Relaxed structures: YSb

Hydrostatic pressure was applied to YSb. The atoms and the lattice relaxed at each pressure.

YSb (Fm-3m), at 2 GPa, relaxed in PBEsol (VASP):
{"group": "Fm-3m", "cell": {"a": 6.059}, "sites": [["Sb", "4a", 0, 0, 0], ["Y", "4b", 0, 0, 0.5]]}

YSb (Fm-3m), at 2 GPa, relaxed in LAK (VASP):
{"group": "Fm-3m", "cell": {"a": 6.223}, "sites": [["Sb", "4a", 0, 0, 0], ["Y", "4b", 0, 0, 0.5]]}

YSb (Fm-3m), at 4 GPa, relaxed in PBEsol (VASP):
{"group": "Fm-3m", "cell": {"a": 6.007}, "sites": [["Sb", "4a", 0, 0, 0], ["Y", "4b", 0, 0, 0.5]]}

YSb (Fm-3m), at 4 GPa, relaxed in LAK (VASP):
{"group": "Fm-3m", "cell": {"a": 6.164}, "sites": [["Sb", "4a", 0, 0, 0], ["Y", "4b", 0, 0, 0.5]]}

YSb (Fm-3m), at 6 GPa, relaxed in PBEsol (VASP):
{"group": "Fm-3m", "cell": {"a": 5.959}, "sites": [["Sb", "4a", 0, 0, 0], ["Y", "4b", 0, 0, 0.5]]}

YSb (Fm-3m), at 6 GPa, relaxed in LAK (VASP):
{"group": "Fm-3m", "cell": {"a": 6.111}, "sites": [["Sb", "4a", 0, 0, 0], ["Y", "4b", 0, 0, 0.5]]}
